Relaxed structures: SnGeSi2O8

A uniaxial stress strained SnGeSi2O8 along [010]. Positive strain is tensile. Indices refer to the conventional cell of the ordered crystal (Pmmm). The atoms and the rest of the lattice relaxed, so that the only stress is the imposed one.

SnGeSi2O8 (Pmmm), unstable to distortion according to a learned potential, relaxed in PBEsol (VASP):
{"group": "Pmmm", "cell": {"a": 2.867, "b": 6.264, "c": 6.274}, "sites": [["Ge", "1f", 0.5, 0.5, 0], ["O", "2m", 0, 0.296, 0], ["O", "2n", 0, 0.1753, 0.5], ["O", "2s", 0.5, 0, 0.1905], ["O", "2t", 0.5, 0.5, 0.2875], ["Si", "1a", 0, 0, 0], ["Si", "1d", 0.5, 0, 0.5], ["Sn", "1g", 0, 0.5, 0.5]]}

SnGeSi2O8 (Pmmm), unstable to distortion according to a learned potential, relaxed in rSCAN (VASP):
{"group": "Pmmm", "cell": {"a": 2.854, "b": 6.243, "c": 6.255}, "sites": [["Ge", "1f", 0.5, 0.5, 0], ["O", "2m", 0, 0.2959, 0], ["O", "2n", 0, 0.1754, 0.5], ["O", "2s", 0.5, 0, 0.1905], ["O", "2t", 0.5, 0.5, 0.2872], ["Si", "1a", 0, 0, 0], ["Si", "1d", 0.5, 0, 0.5], ["Sn", "1g", 0, 0.5, 0.5]]}

SnGeSi2O8 (Pmmm), +0.8% uniaxial strain along [010], relaxed in PBEsol (VASP):
{"group": "Pmmm", "cell": {"a": 2.86, "b": 6.281, "c": 6.314}, "sites": [["Ge", "1d", 0.5, 0, 0.5], ["O", "2o", 0.5, 0.1899, 0], ["O", "2p", 0.5, 0.2876, 0.5], ["O", "2q", 0, 0, 0.2966], ["O", "2r", 0, 0.5, 0.1751], ["Si", "1a", 0, 0, 0], ["Si", "1f", 0.5, 0.5, 0], ["Sn", "1g", 0, 0.5, 0.5]]}

SnGeSi2O8 (Pmmm), +0.8% uniaxial strain along [010], relaxed in rSCAN (VASP):
{"group": "Pmmm", "cell": {"a": 2.847, "b": 6.261, "c": 6.293}, "sites": [["Ge", "1d", 0.5, 0, 0.5], ["O", "2o", 0.5, 0.1898, 0], ["O", "2p", 0.5, 0.2873, 0.5], ["O", "2q", 0, 0, 0.2966], ["O", "2r", 0, 0.5, 0.1751], ["Si", "1a", 0, 0, 0], ["Si", "1f", 0.5, 0.5, 0], ["Sn", "1g", 0, 0.5, 0.5]]}

SnGeSi2O8 (Pmmm), +1.6% uniaxial strain along [010], relaxed in PBEsol (VASP):
{"group": "Pmmm", "cell": {"a": 2.853, "b": 6.289, "c": 6.364}, "sites": [["Ge", "1d", 0.5, 0, 0.5], ["O", "2o", 0.5, 0.1893, 0], ["O", "2p", 0.5, 0.2878, 0.5], ["O", "2q", 0, 0, 0.2973], ["O", "2r", 0, 0.5, 0.1747], ["Si", "1a", 0, 0, 0], ["Si", "1f", 0.5, 0.5, 0], ["Sn", "1g", 0, 0.5, 0.5]]}

SnGeSi2O8 (Pmmm), +1.6% uniaxial strain along [010], relaxed in rSCAN (VASP):
{"group": "Pmmm", "cell": {"a": 2.841, "b": 6.268, "c": 6.343}, "sites": [["Ge", "1d", 0.5, 0, 0.5], ["O", "2o", 0.5, 0.1892, 0], ["O", "2p", 0.5, 0.2874, 0.5], ["O", "2q", 0, 0, 0.2973], ["O", "2r", 0, 0.5, 0.1748], ["Si", "1a", 0, 0, 0], ["Si", "1f", 0.5, 0.5, 0], ["Sn", "1g", 0, 0.5, 0.5]]}

SnGeSi2O8 (Pmmm), +2.4% uniaxial strain along [010], relaxed in PBEsol (VASP):
{"group": "Pmmm", "cell": {"a": 2.847, "b": 6.297, "c": 6.414}, "sites": [["Ge", "1d", 0.5, 0, 0.5], ["O", "2o", 0.5, 0.1886, 0], ["O", "2p", 0.5, 0.2879, 0.5], ["O", "2q", 0, 0, 0.2981], ["O", "2r", 0, 0.5, 0.1744], ["Si", "1a", 0, 0, 0], ["Si", "1f", 0.5, 0.5, 0], ["Sn", "1g", 0, 0.5, 0.5]]}

SnGeSi2O8 (Pmmm), +2.4% uniaxial strain along [010], relaxed in rSCAN (VASP):
{"group": "Pmmm", "cell": {"a": 2.834, "b": 6.275, "c": 6.393}, "sites": [["Ge", "1d", 0.5, 0, 0.5], ["O", "2o", 0.5, 0.1885, 0], ["O", "2p", 0.5, 0.2876, 0.5], ["O", "2q", 0, 0, 0.2981], ["O", "2r", 0, 0.5, 0.1744], ["Si", "1a", 0, 0, 0], ["Si", "1f", 0.5, 0.5, 0], ["Sn", "1g", 0, 0.5, 0.5]]}

SnGeSi2O8 (Pmmm), +2.4% uniaxial strain along [010], other dimensions held, relaxed in PBEsol (VASP):
{"group": "Pmmm", "cell": {"a": 2.867, "b": 6.274, "c": 6.414}, "sites": [["Ge", "1d", 0.5, 0, 0.5], ["O", "2o", 0.5, 0.1892, 0], ["O", "2p", 0.5, 0.2883, 0.5], ["O", "2q", 0, 0, 0.2979], ["O", "2r", 0, 0.5, 0.1744], ["Si", "1a", 0, 0, 0], ["Si", "1f", 0.5, 0.5, 0], ["Sn", "1g", 0, 0.5, 0.5]]}

SnGeSi2O8 (Pmmm), +2.4% uniaxial strain along [010], other dimensions held, relaxed in rSCAN (VASP):
{"group": "Pmmm", "cell": {"a": 2.854, "b": 6.255, "c": 6.393}, "sites": [["Ge", "1d", 0.5, 0, 0.5], ["O", "2o", 0.5, 0.1891, 0], ["O", "2p", 0.5, 0.288, 0.5], ["O", "2q", 0, 0, 0.2979], ["O", "2r", 0, 0.5, 0.1745], ["Si", "1a", 0, 0, 0], ["Si", "1f", 0.5, 0.5, 0], ["Sn", "1g", 0, 0.5, 0.5]]}
